La2HgCuO4 (C2/m)

La2HgCuO4 was built from La2AuCuO4 (C2/m; itself made from LaCuO2 by substitution) by replacing Au by Hg.

VASP relaxed the cell in PBEsol, with PBE PAW potentials (O, Cu, La, Hg), a 520 eV cutoff, Gaussian smearing of 0.1 eV. A copy was also relaxed with the machine-learned potential MACE-MPA-0.

Computing times, on virtual CPUs of a shared server
Method | k-points | One run
PBEsol (VASP) | 11×11×6 | 2.6 min on 16 CPUs
MACE-MPA-0 | n/a | under 1 s on 1 CPU
One run is the wall time to compute the 8-atom cell from scratch, at fixed geometry with those k-points, plus any analysis of its bands, orbitals and charges, which differs between methods.

A machine-learned potential finds that this structure, once disturbed, distorts and gains at least 76 meV per atom. The density of states is a broadened average over interpolated bands, and can be 20% or more from the value at the Fermi level itself.

{"space_group": "C2/m (No. 12)", "abc_angstrom": [12.416, 3.792, 6.451], "angles": [90, 99.05, 90], "sites": [["O", "4i", 0.1482, 0, 0.0269], ["O", "4i", 0.3166, 0, 0.414], ["Cu", "2a", 0, 0, 0], ["La", "4i", 0.7309, 0, 0.2396], ["Hg", "2d", 0, 0.5, 0.5]]}

Property | Method and value
Formation energy (eV/atom) | PBEsol gives −2.167, MACE-MPA-0 gives −2.297
Volume per atom (Å³) | PBEsol gives 18.75, MACE-MPA-0 gives 19.54
Bulk modulus (GPa) | MACE-MPA-0 gives 81
Density of states at E_F (states/eV per atom) | PBEsol gives 0.30

It has no band gap in PBEsol, and the states at the Fermi level are mainly O p and Hg s.

At 0 K, MACE-MPA-0 finds it unstable, with imaginary vibration at the zone centre (down to 39i cm⁻¹).